Computed properties of Ta2S5 (I4/mmm)

Ta2S5 was modelled from Nb2S5 (I4/mmm; itself made from Ta2O5 by substitution) by replacing Nb by Ta.

Method
The geometry is from PBE (GPAW, 550 eV cutoff) under symmetry constraints. Values from the machine-learned potential PET-OMAD-S follow a separate relaxation.

Computing times, on virtual CPUs of a shared server
Method | k-points | One run
PBE (GPAW) | 8×8×8 | 4.4 min on 2 CPUs
PET-OMAD-S | n/a | under 1 s on 1 CPU
One run is the wall time to compute the 7-atom cell from scratch, at fixed geometry with those k-points, plus any analysis of its bands, orbitals and charges, which differs between methods.

A machine-learned potential finds that this structure, once disturbed, distorts and gains at least 174 meV per atom. The density of states is a broadened average over interpolated bands, and can be 20% or more from the value at the Fermi level itself. The formation energy's elemental references include the S8 molecule. The k-mesh alone can make changes of about 3% in the density of states, so its trend here is hardly resolved.

Properties
Property | PBE | PET-OMAD-S
Formation energy (eV/atom) | −0.537 | −0.495
Volume per atom (Å³) | 34.45 | 33.26
Bulk modulus (GPa) | n/a | 62
Density of states at E_F (states/eV per atom) | 0.44 | n/a
Highest phonon at Γ (cm⁻¹) | n/a | 528

It has no band gap in PBE, and the states at the Fermi level are mainly Ta d and S p.

Stability
At 0 K, local-orbital WC in the program SIESTA finds it unstable, with imaginary vibration at the zone centre (down to 60i cm⁻¹).

Structure
data_Ta2S5
_symmetry_space_group_name_H-M 'I4/mmm'
_symmetry_Int_Tables_number 139
_cell_length_a 6.507
_cell_length_b 6.507
_cell_length_c 11.392
_cell_angle_alpha 90
_cell_angle_beta 90
_cell_angle_gamma 90
loop_
_atom_site_label
_atom_site_fract_x
_atom_site_fract_y
_atom_site_fract_z
S1 0 0 0
S2 0.25 0.25 0.25
Ta1 0 0 0.201